Relaxed structures: In2AlAs2Sb

The amount of Te in In2AlAs2Sb was varied, by putting it in place of one As atom (next to 2 Al and 2 In) in cells of 30 and 12 atoms. In each cell the atoms and the lattice relaxed.

Te substituting for As (next to 2 Al and 2 In) in In2AlAs2Sb (Imm2), 10% Te, relaxed in r2SCAN (VASP):
30
Lattice="0 4.3808 -8.7063 0 -8.7631 -4.3539 -9.2576 2.1911 6.5301" pbc="T T T"
Sb -0.132 -4.407 -8.711
Sb -0.136 0.019 -8.685
Al -1.692 2.19 -8.706
Al -1.578 -2.195 -8.499
In -4.553 -4.382 -6.53
As -3.012 -2.2 -6.466
In -4.547 -0.012 -6.521
As -2.983 2.156 -6.543
Al -1.578 -6.569 -4.562
As -6.13 -4.361 -4.382
In -7.635 -2.157 -4.371
As -6.089 0 -4.353
Sb -0.16 0 -4.353
Al -1.687 2.187 -4.379
Sb -0.132 -4.357 -4.35
Al -1.687 -2.187 -4.327
In -7.635 2.157 -4.335
As -6.13 4.36 -4.325
Te -3.011 -6.572 -2.177
In -4.7 -4.175 -2.172
As -2.983 -2.156 -2.163
In -4.547 0.012 -2.186
As -3.012 2.199 -2.241
As -6.123 -4.384 0.04
In -7.634 -2.191 0
As -6.123 0.002 -0.04
Sb -0.136 -0.02 -0.022
In -7.63 2.203 0.025
In -4.7 -0.206 2.172
In -7.63 2.179 4.329

Te substituting for As (next to 2 Al and 2 In) in In2AlAs2Sb (Imm2), 10% Te, relaxed in LDA (GPAW):
30
Lattice="0 4.3139 -8.5869 0 -8.6286 -4.2939 -9.0966 2.1574 6.4404" pbc="T T T"
Sb -0.118 -4.342 -8.593
Sb -0.122 0.022 -8.57
Al -1.661 2.157 -8.587
Al -1.546 -2.162 -8.387
As -2.939 2.125 -6.452
In -4.481 -4.314 -6.44
As -2.973 -2.165 -6.379
In -4.474 -0.008 -6.433
Al -1.546 -6.467 -4.494
As -6.025 -4.298 -4.321
Sb -0.118 -4.287 -4.288
Al -1.656 -2.153 -4.27
In -7.499 -2.126 -4.309
As -5.983 0 -4.294
Sb -0.148 0 -4.294
In -7.499 2.126 -4.278
Al -1.656 2.153 -4.317
As -6.025 4.298 -4.266
In -4.474 0.008 -2.154
As -2.973 2.165 -2.208
Te -2.962 -6.471 -2.147
In -4.615 -4.126 -2.143
As -2.939 -2.125 -2.135
As -6.019 -4.318 0.038
In -7.499 -2.157 0
As -6.019 0.004 -0.038
Sb -0.122 -0.022 -0.017
In -7.5 2.168 0.023
In -4.615 -0.188 2.143
In -7.5 2.147 4.271

Te substituting for As (next to 2 Al and 2 In) in In2AlAs2Sb (Imm2), 25% Te, relaxed in r2SCAN (VASP):
12
Lattice="0 4.3761 4.5434 0 4.375 -4.5425 -9.2034 -2.1875 2.2713" pbc="T T T"
As -2.927 2.187 -2.271
In -4.693 4.195 -2.284
Al -1.609 2.181 -0.156
As -6.091 0 0
Sb -0.082 0 0
In -7.603 2.212 0.013
As -6.046 4.376 0
Sb -0.102 4.376 0
Al -1.609 6.571 0.157
Te -2.959 2.188 2.272
In -4.693 4.556 2.285
In -7.603 2.164 4.53

Te substituting for As (next to 2 Al and 2 In) in In2AlAs2Sb (Imm2), 25% Te, relaxed in LDA (GPAW):
12
Lattice="0 4.2995 4.4976 0 4.2973 -4.4956 -8.9843 -2.1486 2.2478" pbc="T T T"
In -4.584 4.135 -2.261
As -2.867 2.149 -2.248
Al -1.579 2.141 -0.151
As -5.944 0 0
Sb -0.063 0 0
In -7.428 2.173 0.014
As -5.896 4.298 0.001
Sb -0.087 4.298 0.001
Al -1.579 6.456 0.153
Te -2.884 2.15 2.249
In -4.584 4.462 2.263
In -7.428 2.126 4.484
